Relaxed structures: Hg2SSe

The S and Se atoms of Hg2SSe were arranged in different patterns on the sites that they share. All patterns used one cell of 16 atoms with 8 of these sites, and the atoms and the lattice relaxed.

Hg2SSe (P1), relaxed in PBEsol (VASP):
16
Lattice="-4.4225 2.1256 -6.5012 -7.8725 -2.1255 0.0167 -0.0002 8.5027 0.0002" pbc="T T T"
Hg -8.646 2.126 -5.994
Hg -8.646 6.378 -5.994
Hg -5.124 4.251 -5.383
Hg -5.124 8.503 -5.383
S -6.386 2.125 -4.736
S -6.386 6.377 -4.736
Se -10.6 2.126 -4.203
Se -10.6 6.378 -4.203
Hg -2.501 2.126 -2.671
Hg -2.501 6.378 -2.671
Hg -6.609 2.125 -2.185
Hg -6.609 6.376 -2.184
Se -8.016 -0.001 -1.458
Se -8.016 4.251 -1.458
S -4.372 2.126 -0.927
S -4.372 6.378 -0.927
